Relaxed structures: BaCuGa2

Films of BaCuGa2 with (001) faces were cut to different thicknesses. Each has the bulk's composition, and bare surfaces. Indices refer to the conventional cell of the ordered crystal (Cmcm). The in-plane lattice was held at the bulk's, and all atoms relaxed.

BaCuGa2 (Cmcm), relaxed in r2SCAN+D3(BJ)-ATM:
{"group": "Cmcm", "cell": {"a": 4.116, "b": 12.245, "c": 7.133}, "sites": [["Ba", "4c", 0, 0.0416, 0.75], ["Cu", "4c", 0, 0.2327, 0.25], ["Ga", "8f", 0, 0.318, 0.5642]]}

The (001) surface of BaCuGa2 (Cmcm), 3.5 Å film, relaxed in r2SCAN:
4
Lattice="4.1326 0 0 -2.0663 6.1674 0 0 0 15.6532" pbc="T T F"
Ga 2.066 2.238 6.602
Cu 0 2.789 7.827
Ba 2.066 5.641 7.827
Ga 2.066 2.238 9.051

The (001) surface of BaCuGa2 (Cmcm), 3.5 Å film, relaxed in PBEsol:
4
Lattice="4.1054 0 0 -2.0527 6.0521 0 0 0 15.6532" pbc="T T F"
Ga 2.053 2.186 6.595
Cu 0 2.76 7.827
Ba 2.053 5.533 7.827
Ga 2.053 2.186 9.058

The (001) surface of BaCuGa2 (Cmcm), 3.5 Å film, relaxed in r2SCAN+D3(BJ)-ATM:
4
Lattice="4.1172 0 0 -2.0586 6.1211 0 0 0 15.6532" pbc="T T F"
Ga 2.059 2.218 6.601
Cu 0 2.776 7.827
Ba 2.059 5.598 7.827
Ga 2.059 2.218 9.052

The (001) surface of BaCuGa2 (Cmcm), 7.1 Å film, relaxed in r2SCAN:
8
Lattice="4.1326 0 0 -2.0663 6.1674 0 0 0 19.2001" pbc="T T F"
Ga 2.066 2.179 6.76
Ba 2.066 5.579 7.531
Cu 0 2.762 7.844
Ga 2.066 2.139 9.329
Ga 0 4.028 9.871
Cu 2.066 3.405 11.356
Ba 0 0.588 11.669
Ga 0 3.988 12.44

The (001) surface of BaCuGa2 (Cmcm), 7.1 Å film, relaxed in PBEsol:
8
Lattice="4.1054 0 0 -2.0527 6.0521 0 0 0 19.2001" pbc="T T F"
Ga 2.053 2.141 6.754
Ba 2.053 5.479 7.562
Cu 0 2.713 7.856
Ga 2.053 2.054 9.334
Ga 0 3.998 9.866
Cu 2.053 3.339 11.344
Ba 0 0.573 11.638
Ga 0 3.912 12.446

The (001) surface of BaCuGa2 (Cmcm), 7.1 Å film, relaxed in r2SCAN+D3(BJ)-ATM:
8
Lattice="4.1172 0 0 -2.0586 6.1211 0 0 0 19.2001" pbc="T T F"
Ga 2.059 2.164 6.753
Ba 2.059 5.544 7.528
Cu 0 2.751 7.846
Ga 2.059 2.118 9.321
Ga 0 4.003 9.879
Cu 2.059 3.37 11.354
Ba 0 0.578 11.672
Ga 0 3.957 12.447

The (001) surface of BaCuGa2 (Cmcm), 10.6 Å film, relaxed in r2SCAN:
12
Lattice="4.1326 0 0 -2.0663 6.1674 0 0 0 22.747" pbc="T T F"
Ga 2.066 1.708 6.922
Ba 2.066 5.331 7.165
Cu 0 2.641 7.937
Ga 2.066 2.639 9.241
Ga 0 4.263 9.996
Ba 0 0.764 11.373
Cu 2.066 3.646 11.373
Ga 0 4.263 12.751
Ga 2.066 2.639 13.506
Cu 0 2.641 14.81
Ba 2.066 5.331 15.582
Ga 2.066 1.708 15.825

The (001) surface of BaCuGa2 (Cmcm), 10.6 Å film, relaxed in r2SCAN+D3(BJ)-ATM:
12
Lattice="4.1172 0 0 -2.0586 6.1211 0 0 0 22.747" pbc="T T F"
Ga 2.059 2.007 6.704
Ba 2.059 5.493 7.361
Cu 0 2.739 7.819
Ga 2.059 2.404 9.188
Ga 0 4.034 9.99
Ba 0 0.586 11.373
Cu 2.059 3.353 11.373
Ga 0 4.034 12.757
Ga 2.059 2.404 13.559
Cu 0 2.739 14.928
Ba 2.059 5.493 15.386
Ga 2.059 2.007 16.043

The (001) surface of BaCuGa2 (Cmcm), 14.2 Å film, relaxed in r2SCAN:
16
Lattice="4.1326 0 0 -2.0663 6.1674 0 0 0 26.2938" pbc="T T F"
Ga 2.066 1.556 6.881
Ba 2.066 5.148 7.178
Cu 0 2.431 7.905
Ga 2.066 2.402 9.235
Ga 0 3.964 10.011
Ba 0 0.497 11.25
Cu 2.066 3.314 11.432
Ga 0 3.961 12.686
Ga 2.066 2.206 13.608
Cu 0 2.853 14.862
Ba 2.066 5.67 15.044
Ga 2.066 2.203 16.283
Ga 0 3.766 17.059
Cu 2.066 3.736 18.389
Ba 0 1.02 19.116
Ga 0 4.611 19.412

The (001) surface of BaCuGa2 (Cmcm), 14.2 Å film, relaxed in PBEsol:
16
Lattice="4.1054 0 0 -2.0527 6.0521 0 0 0 26.2938" pbc="T T F"
Ga 2.053 1.667 6.801
Ba 2.053 5.158 7.377
Cu 0 2.473 7.904
Ga 2.053 2.254 9.253
Ga 0 3.902 10.022
Ba 0 0.504 11.318
Cu 2.053 3.265 11.418
Ga 0 3.903 12.699
Ga 2.053 2.15 13.595
Cu 0 2.787 14.876
Ba 2.053 5.548 14.976
Ga 2.053 2.15 16.271
Ga 0 3.798 17.041
Cu 2.053 3.579 18.39
Ba 0 0.894 18.917
Ga 0 4.385 19.493

The (001) surface of BaCuGa2 (Cmcm), 14.2 Å film, relaxed in r2SCAN+D3(BJ)-ATM:
16
Lattice="4.1172 0 0 -2.0586 6.1211 0 0 0 26.2938" pbc="T T F"
Ga 2.059 1.615 6.836
Ba 2.059 5.163 7.249
Cu 0 2.453 7.899
Ga 2.059 2.339 9.233
Ga 0 3.924 10.019
Ba 0 0.483 11.276
Cu 2.059 3.275 11.421
Ga 0 3.926 12.688
Ga 2.059 2.195 13.606
Cu 0 2.846 14.873
Ba 2.059 5.638 15.018
Ga 2.059 2.197 16.275
Ga 0 3.782 17.061
Cu 2.059 3.668 18.395
Ba 0 0.958 19.045
Ga 0 4.506 19.458
